Relaxed structures: HfTi2C3

Hydrostatic pressure was applied to HfTi2C3. The atoms and the lattice relaxed at each pressure.

HfTi2C3 (P-3m1), relaxed in PBEsol (our DFT code):
{"group": "P-3m1", "cell": {"a": 3.678, "c": 13.092}, "sites": [["C", "2d", "1/3", "2/3", 0.2405], ["C", "2d", "1/3", "2/3", 0.59], ["C", "2d", "1/3", "2/3", 0.9191], ["Hf", "2d", "1/3", "2/3", 0.4109], ["Ti", "2d", "1/3", "2/3", 0.0804], ["Ti", "2d", "1/3", "2/3", 0.7587]]}

HfTi2C3 (P-3m1), relaxed in optPBE-vdW (VASP):
{"group": "P-3m1", "cell": {"a": 3.718, "c": 13.274}, "sites": [["C", "2d", "1/3", "2/3", 0.2405], ["C", "2d", "1/3", "2/3", 0.5897], ["C", "2d", "1/3", "2/3", 0.9192], ["Hf", "2d", "1/3", "2/3", 0.4108], ["Ti", "2d", "1/3", "2/3", 0.0804], ["Ti", "2d", "1/3", "2/3", 0.7589]]}

HfTi2C3 (P-3m1), relaxed in r2SCAN (VASP):
{"group": "P-3m1", "cell": {"a": 3.702, "c": 13.198}, "sites": [["C", "2d", "1/3", "2/3", 0.2407], ["C", "2d", "1/3", "2/3", 0.5896], ["C", "2d", "1/3", "2/3", 0.9191], ["Hf", "2d", "1/3", "2/3", 0.4109], ["Ti", "2d", "1/3", "2/3", 0.0805], ["Ti", "2d", "1/3", "2/3", 0.7586]]}

HfTi2C3 (P-3m1), relaxed in HSE06 (our DFT code):
{"group": "P-3m1", "cell": {"a": 3.697, "c": 13.121}, "sites": [["C", "2d", "1/3", "2/3", 0.2394], ["C", "2d", "1/3", "2/3", 0.5911], ["C", "2d", "1/3", "2/3", 0.9192], ["Hf", "2d", "1/3", "2/3", 0.4104], ["Ti", "2d", "1/3", "2/3", 0.0802], ["Ti", "2d", "1/3", "2/3", 0.7595]]}

HfTi2C3 (P-3m1), relaxed in optB88-vdW (SIESTA):
{"group": "P-3m1", "cell": {"a": 3.71, "c": 13.26}, "sites": [["C", "2d", "1/3", "2/3", 0.2405], ["C", "2d", "1/3", "2/3", 0.5897], ["C", "2d", "1/3", "2/3", 0.9192], ["Hf", "2d", "1/3", "2/3", 0.4108], ["Ti", "2d", "1/3", "2/3", 0.0804], ["Ti", "2d", "1/3", "2/3", 0.7589]]}

HfTi2C3 (started in P-3m1), at 5 GPa, relaxed in PBEsol (our DFT code):
{"group": "P3m1", "cell": {"a": 3.645, "c": 13.012}, "sites": [["C", "1b", "1/3", "2/3", 0.315], ["C", "1b", "1/3", "2/3", 0.6364], ["C", "1b", "1/3", "2/3", 0.9859], ["C", "1c", "2/3", "1/3", 0.1553], ["C", "1c", "2/3", "1/3", 0.4767], ["C", "1c", "2/3", "1/3", 0.8059], ["Hf", "1b", "1/3", "2/3", 0.8068], ["Hf", "1c", "2/3", "1/3", 0.9848], ["Ti", "1b", "1/3", "2/3", 0.1543], ["Ti", "1b", "1/3", "2/3", 0.4762], ["Ti", "1c", "2/3", "1/3", 0.3154], ["Ti", "1c", "2/3", "1/3", 0.6373]]}

HfTi2C3 (started in P-3m1), at 5 GPa, relaxed in optPBE-vdW (VASP):
{"group": "P3m1", "cell": {"a": 3.683, "c": 13.185}, "sites": [["C", "1b", "1/3", "2/3", 0.315], ["C", "1b", "1/3", "2/3", 0.6364], ["C", "1b", "1/3", "2/3", 0.9857], ["C", "1c", "2/3", "1/3", 0.1553], ["C", "1c", "2/3", "1/3", 0.4767], ["C", "1c", "2/3", "1/3", 0.8061], ["Hf", "1b", "1/3", "2/3", 0.8067], ["Hf", "1c", "2/3", "1/3", 0.9849], ["Ti", "1b", "1/3", "2/3", 0.1545], ["Ti", "1b", "1/3", "2/3", 0.4762], ["Ti", "1c", "2/3", "1/3", 0.3154], ["Ti", "1c", "2/3", "1/3", 0.6371]]}

HfTi2C3 (started in P-3m1), at 5 GPa, relaxed in r2SCAN (VASP):
{"group": "P3m1", "cell": {"a": 3.669, "c": 13.115}, "sites": [["C", "1b", "1/3", "2/3", 0.3149], ["C", "1b", "1/3", "2/3", 0.6366], ["C", "1b", "1/3", "2/3", 0.9856], ["C", "1c", "2/3", "1/3", 0.1551], ["C", "1c", "2/3", "1/3", 0.4768], ["C", "1c", "2/3", "1/3", 0.8062], ["Hf", "1b", "1/3", "2/3", 0.8069], ["Hf", "1c", "2/3", "1/3", 0.9848], ["Ti", "1b", "1/3", "2/3", 0.1543], ["Ti", "1b", "1/3", "2/3", 0.4763], ["Ti", "1c", "2/3", "1/3", 0.3153], ["Ti", "1c", "2/3", "1/3", 0.6373]]}

HfTi2C3 (started in P-3m1), at 5 GPa, relaxed in HSE06 (our DFT code):
{"group": "P3m1", "cell": {"a": 3.664, "c": 13.044}, "sites": [["C", "1b", "1/3", "2/3", 0.3151], ["C", "1b", "1/3", "2/3", 0.6354], ["C", "1b", "1/3", "2/3", 0.9871], ["C", "1c", "2/3", "1/3", 0.1564], ["C", "1c", "2/3", "1/3", 0.4767], ["C", "1c", "2/3", "1/3", 0.805], ["Hf", "1b", "1/3", "2/3", 0.8063], ["Hf", "1c", "2/3", "1/3", 0.9852], ["Ti", "1b", "1/3", "2/3", 0.155], ["Ti", "1b", "1/3", "2/3", 0.476], ["Ti", "1c", "2/3", "1/3", 0.3155], ["Ti", "1c", "2/3", "1/3", 0.6365]]}

HfTi2C3 (started in P-3m1), at 10 GPa, relaxed in PBEsol (our DFT code):
{"group": "P3m1", "cell": {"a": 3.615, "c": 12.938}, "sites": [["C", "1b", "1/3", "2/3", 0.3149], ["C", "1b", "1/3", "2/3", 0.6364], ["C", "1b", "1/3", "2/3", 0.9859], ["C", "1c", "2/3", "1/3", 0.1552], ["C", "1c", "2/3", "1/3", 0.4767], ["C", "1c", "2/3", "1/3", 0.8059], ["Hf", "1b", "1/3", "2/3", 0.8069], ["Hf", "1c", "2/3", "1/3", 0.9847], ["Ti", "1b", "1/3", "2/3", 0.1542], ["Ti", "1b", "1/3", "2/3", 0.4762], ["Ti", "1c", "2/3", "1/3", 0.3154], ["Ti", "1c", "2/3", "1/3", 0.6374]]}

HfTi2C3 (started in P-3m1), at 10 GPa, relaxed in optPBE-vdW (VASP):
{"group": "P3m1", "cell": {"a": 3.652, "c": 13.103}, "sites": [["C", "1b", "1/3", "2/3", 0.3149], ["C", "1b", "1/3", "2/3", 0.6363], ["C", "1b", "1/3", "2/3", 0.9853], ["C", "1c", "2/3", "1/3", 0.1552], ["C", "1c", "2/3", "1/3", 0.4766], ["C", "1c", "2/3", "1/3", 0.8057], ["Hf", "1b", "1/3", "2/3", 0.807], ["Hf", "1c", "2/3", "1/3", 0.985], ["Ti", "1b", "1/3", "2/3", 0.1546], ["Ti", "1b", "1/3", "2/3", 0.4764], ["Ti", "1c", "2/3", "1/3", 0.3155], ["Ti", "1c", "2/3", "1/3", 0.6374]]}

HfTi2C3 (started in P-3m1), at 10 GPa, relaxed in r2SCAN (VASP):
{"group": "P3m1", "cell": {"a": 3.639, "c": 13.04}, "sites": [["C", "1b", "1/3", "2/3", 0.3148], ["C", "1b", "1/3", "2/3", 0.6366], ["C", "1b", "1/3", "2/3", 0.9854], ["C", "1c", "2/3", "1/3", 0.155], ["C", "1c", "2/3", "1/3", 0.4767], ["C", "1c", "2/3", "1/3", 0.806], ["Hf", "1b", "1/3", "2/3", 0.8071], ["Hf", "1c", "2/3", "1/3", 0.9848], ["Ti", "1b", "1/3", "2/3", 0.1543], ["Ti", "1b", "1/3", "2/3", 0.4764], ["Ti", "1c", "2/3", "1/3", 0.3154], ["Ti", "1c", "2/3", "1/3", 0.6376]]}

HfTi2C3 (started in P-3m1), at 10 GPa, relaxed in HSE06 (our DFT code):
{"group": "P3m1", "cell": {"a": 3.634, "c": 12.972}, "sites": [["C", "1b", "1/3", "2/3", 0.315], ["C", "1b", "1/3", "2/3", 0.6355], ["C", "1b", "1/3", "2/3", 0.9867], ["C", "1c", "2/3", "1/3", 0.1562], ["C", "1c", "2/3", "1/3", 0.4766], ["C", "1c", "2/3", "1/3", 0.8047], ["Hf", "1b", "1/3", "2/3", 0.8066], ["Hf", "1c", "2/3", "1/3", 0.9852], ["Ti", "1b", "1/3", "2/3", 0.1549], ["Ti", "1b", "1/3", "2/3", 0.4762], ["Ti", "1c", "2/3", "1/3", 0.3156], ["Ti", "1c", "2/3", "1/3", 0.6368]]}

HfTi2C3 (started in P-3m1), at 15 GPa, relaxed in PBEsol (our DFT code):
{"group": "P3m1", "cell": {"a": 3.587, "c": 12.87}, "sites": [["C", "1b", "1/3", "2/3", 0.3149], ["C", "1b", "1/3", "2/3", 0.6365], ["C", "1b", "1/3", "2/3", 0.9859], ["C", "1c", "2/3", "1/3", 0.1552], ["C", "1c", "2/3", "1/3", 0.4768], ["C", "1c", "2/3", "1/3", 0.8059], ["Hf", "1b", "1/3", "2/3", 0.807], ["Hf", "1c", "2/3", "1/3", 0.9846], ["Ti", "1b", "1/3", "2/3", 0.1541], ["Ti", "1b", "1/3", "2/3", 0.4763], ["Ti", "1c", "2/3", "1/3", 0.3154], ["Ti", "1c", "2/3", "1/3", 0.6375]]}

HfTi2C3 (started in P-3m1), at 15 GPa, relaxed in optPBE-vdW (VASP):
{"group": "P3m1", "cell": {"a": 3.623, "c": 13.028}, "sites": [["C", "1b", "1/3", "2/3", 0.3149], ["C", "1b", "1/3", "2/3", 0.6364], ["C", "1b", "1/3", "2/3", 0.9855], ["C", "1c", "2/3", "1/3", 0.1552], ["C", "1c", "2/3", "1/3", 0.4767], ["C", "1c", "2/3", "1/3", 0.8057], ["Hf", "1b", "1/3", "2/3", 0.807], ["Hf", "1c", "2/3", "1/3", 0.9849], ["Ti", "1b", "1/3", "2/3", 0.1544], ["Ti", "1b", "1/3", "2/3", 0.4764], ["Ti", "1c", "2/3", "1/3", 0.3155], ["Ti", "1c", "2/3", "1/3", 0.6375]]}

HfTi2C3 (started in P-3m1), at 15 GPa, relaxed in r2SCAN (VASP):
{"group": "P3m1", "cell": {"a": 3.612, "c": 12.97}, "sites": [["C", "1b", "1/3", "2/3", 0.3149], ["C", "1b", "1/3", "2/3", 0.6366], ["C", "1b", "1/3", "2/3", 0.9854], ["C", "1c", "2/3", "1/3", 0.155], ["C", "1c", "2/3", "1/3", 0.4768], ["C", "1c", "2/3", "1/3", 0.806], ["Hf", "1b", "1/3", "2/3", 0.8071], ["Hf", "1c", "2/3", "1/3", 0.9847], ["Ti", "1b", "1/3", "2/3", 0.1542], ["Ti", "1b", "1/3", "2/3", 0.4764], ["Ti", "1c", "2/3", "1/3", 0.3154], ["Ti", "1c", "2/3", "1/3", 0.6376]]}

HfTi2C3 (started in P-3m1), at 15 GPa, relaxed in HSE06 (our DFT code):
{"group": "P3m1", "cell": {"a": 3.607, "c": 12.904}, "sites": [["C", "1b", "1/3", "2/3", 0.315], ["C", "1b", "1/3", "2/3", 0.6356], ["C", "1b", "1/3", "2/3", 0.9868], ["C", "1c", "2/3", "1/3", 0.1561], ["C", "1c", "2/3", "1/3", 0.4766], ["C", "1c", "2/3", "1/3", 0.8048], ["Hf", "1b", "1/3", "2/3", 0.8067], ["Hf", "1c", "2/3", "1/3", 0.985], ["Ti", "1b", "1/3", "2/3", 0.1547], ["Ti", "1b", "1/3", "2/3", 0.4761], ["Ti", "1c", "2/3", "1/3", 0.3156], ["Ti", "1c", "2/3", "1/3", 0.637]]}

HfTi2C3 (started in P-3m1), at 15 GPa, relaxed in optB88-vdW (SIESTA):
{"group": "P3m1", "cell": {"a": 3.618, "c": 13.016}, "sites": [["C", "1b", "1/3", "2/3", 0.3149], ["C", "1b", "1/3", "2/3", 0.6364], ["C", "1b", "1/3", "2/3", 0.9855], ["C", "1c", "2/3", "1/3", 0.1551], ["C", "1c", "2/3", "1/3", 0.4767], ["C", "1c", "2/3", "1/3", 0.8058], ["Hf", "1b", "1/3", "2/3", 0.8071], ["Hf", "1c", "2/3", "1/3", 0.9848], ["Ti", "1b", "1/3", "2/3", 0.1543], ["Ti", "1b", "1/3", "2/3", 0.4763], ["Ti", "1c", "2/3", "1/3", 0.3155], ["Ti", "1c", "2/3", "1/3", 0.6375]]}
